Tetragonal Cu2HgSiS4 from first principles

Cu2HgSiS4 was built from Cu2HgSiSe4 (I-4; itself made from CuGaSe2 by substitution) by replacing Se by S.

PBE: plane-wave DFT (VASP), gave the structure
HSE06: hybrid DFT (VASP), at the PBE geometry
PET-MAD-S 1.6: machine-learned potential, relaxed for itself
PBEsol: plane-wave DFT (Quantum ESPRESSO), at the PBE geometry

Computing times, on virtual CPUs of a shared server
Method | k-points | One run
PBE (VASP) | 6×6×6 | not given
PBEsol (Quantum ESPRESSO) | 6×6×6 | 3.7 min on 2 CPUs
HSE06 (VASP) | 3×3×3 | not given
PET-MAD-S 1.6 | n/a | under 1 s on 1 CPU
One run is the wall time to compute the 8-atom cell from scratch, at fixed geometry with those k-points, plus any analysis of its bands, orbitals and charges, which differs between methods.

Spin-orbit coupling is left out of the properties listed below, though the crystal holds Hg. The formation energy's elemental references include the S8 molecule.

Property | Method and value
Band gap (eV) | PBE gives 0.65, HSE06 gives 1.85, PBEsol gives 0.53
Formation energy (eV/atom) | PBE gives −0.368, PET-MAD-S 1.6 gives −0.494
Volume per atom (Å³) | PBE gives 19.87, PET-MAD-S 1.6 gives 19.32
Bulk modulus (GPa) | PET-MAD-S 1.6 gives 74
Harmonic-mean electron mass (m_e) | PBE gives 0.136
Harmonic-mean hole mass (m_e) | PBE gives 0.33

In PBE the gap is direct; the valence edge is mainly Cu d and S p; the conduction edge is mainly S s and Hg s.

At 0 K, PET-MAD-S 1.6 finds no imaginary vibration in a supercell of 64 atoms.

{"space_group": "I-4 (No. 82)", "abc_angstrom": [5.412, 5.412, 10.852], "angles": [90, 90, 90], "sites": [["Si", "2b", 0, 0, 0.5], ["Cu", "2c", 0, 0.5, 0.25], ["Cu", "2a", 0, 0, 0], ["S", "8g", 0.2144, 0.2567, 0.3891], ["Hg", "2d", 0.5, 0, 0.25]]}

Cu has 4 S at 2.31 to 2.36 Å; Si has 4 S at 2.17 Å; Hg has 4 S at 2.57 Å.